Computed properties of W2TaAl3 (Cmmm)

This crystal was modelled from Ti2NbAl3 (Cmmm) by replacing Nb by Ta, then replacing Ti by W.

Our DFT code relaxed the cell in r2SCAN, with our DFT code's soft PAW datasets, plane waves to 500 eV, Gaussian smearing of 0.1 eV. A copy was also relaxed with the hybrid HSE06 (our DFT code), PBEsol (our DFT code) and the machine-learned potential PET-OMat-S.

Computing times, on virtual CPUs of a shared AMD EPYC server
Method | k-points | One run
r2SCAN (our DFT code) | 11×11×10 | 87 s on 1 CPU
r2SCAN (VASP) | 11×11×10 | not given
PBEsol (our DFT code) | 11×11×10 | 48 s on 1 CPU
OFR2 (VASP) | 11×11×10 | not given
r2SCAN (our DFT code, second run) | 11×11×10 | 45 s on 1 CPU
HSE06 (our DFT code) | 9×9×8 | 31 s on 6 CPUs
HISS (our DFT code) | 9×9×8 | 41 s on 6 CPUs
PET-OMat-S | n/a | 1.1 s on 1 CPU
One run is the wall time to compute the 6-atom cell from scratch, at fixed geometry with those k-points, plus any analysis of its bands, orbitals and charges, which differs between methods.

The cell's proportions changed by 28% as it relaxed. HSE06 tends to make a metal's bands too wide and its moments too large, so a GGA is often nearer to measurement. The density of states is a broadened average over interpolated bands, and can be 20% or more from the value at the Fermi level itself.

Property | r2SCAN | HSE06 | PBEsol | PET-OMat-S
Formation energy (eV/atom) | −0.098 | −0.080 | −0.065 | −0.070
Volume per atom (Å³) | 15.61 | 15.59 | 15.46 | 15.91
Bulk modulus (GPa) | n/a | 195 | 193 | 180
Density of states at E_F (states/eV per atom) | 0.47 | 0.43 | 0.51 | n/a
Shear modulus (GPa) | n/a | 85 | 88 | 77
Debye temperature from elasticity (K) | n/a | 367 | 374 | 350
Highest phonon at Γ (cm⁻¹) | 349 | 346 | 345 | 340

It has no band gap in r2SCAN, and the states at the Fermi level are mainly W d and Ta d. It has none in HSE06 or HISS either. The force field EAM has no result, as it relaxes the parent to another structure.

At 0 K, r2SCAN finds no imaginary vibration at the zone centre.

{"space_group": "Cmmm (No. 65)", "abc_angstrom": [4.318, 10.139, 4.278], "angles": [90, 90, 90], "sites": [["Al", "2c", 0, 0.5, 0.5], ["Al", "4j", 0, 0.1709, 0.5], ["W", "4i", 0, 0.3315, 0], ["Ta", "2a", 0, 0, 0]]}